Mg3Y3RhCuZn (P-62m)

This crystal was modelled from Mg3Y3RhCuZn (P-6) by rearranging the Zn and Rh atoms into a pattern of space group P-62m.

r2SCAN: meta-GGA DFT (VASP), gave the structure
PBEsol: plane-wave DFT (Quantum ESPRESSO), relaxed for itself
PET-OMat-S: machine-learned potential, relaxed for itself
LDA: plane-wave DFT (VASP), at the r2SCAN geometry

Computing times, on virtual CPUs of a shared Intel Xeon server
Method | k-points | One run
r2SCAN (VASP) | 5×5×4 | not given
r2SCAN (GPAW) | 5×5×4 | 38 min on 8 CPUs
PBEsol (Quantum ESPRESSO) | 5×5×4 | not given
LDA (VASP) | 5×5×4 | not given
PET-OMat-S | n/a | under 1 s on 1 CPU
One run is the wall time to compute the 18-atom cell from scratch, at fixed geometry with those k-points, plus any analysis of its bands, orbitals and charges, which differs between methods.

The density of states is a broadened average over interpolated bands, and can be 20% or more from the value at the Fermi level itself. The k-mesh alone can make changes of about 3% in the density of states, so its trend here is hardly resolved.

Hexagonal, P-62m (No. 189), with a = 7.445 Å, c = 8.067 Å
Mg 3f (0, 0.2408, 0), 3g (0, 0.2420, 1/2)
Cu 2e (0, 0, 0.251)
Zn 2c (1/3, 2/3, 0)
Rh 2d (1/3, 2/3, 1/2)
Y 6i (0, 0.5852, 0.265)

Property | Method and value
Formation energy (eV/atom) | r2SCAN gives −0.421, PBEsol gives −0.380, PET-OMat-S gives −0.405
Volume per atom (Å³) | r2SCAN gives 21.52, PBEsol gives 20.87, PET-OMat-S gives 21.75
Bulk modulus (GPa) | PET-OMat-S gives 58
Density of states within 0.4 eV of E_F (states/eV per atom) | r2SCAN gives 0.69, PBEsol gives 0.73, LDA gives 0.75

It has no band gap in r2SCAN.

At 0 K, PET-OMat-S finds no imaginary vibration at the zone centre.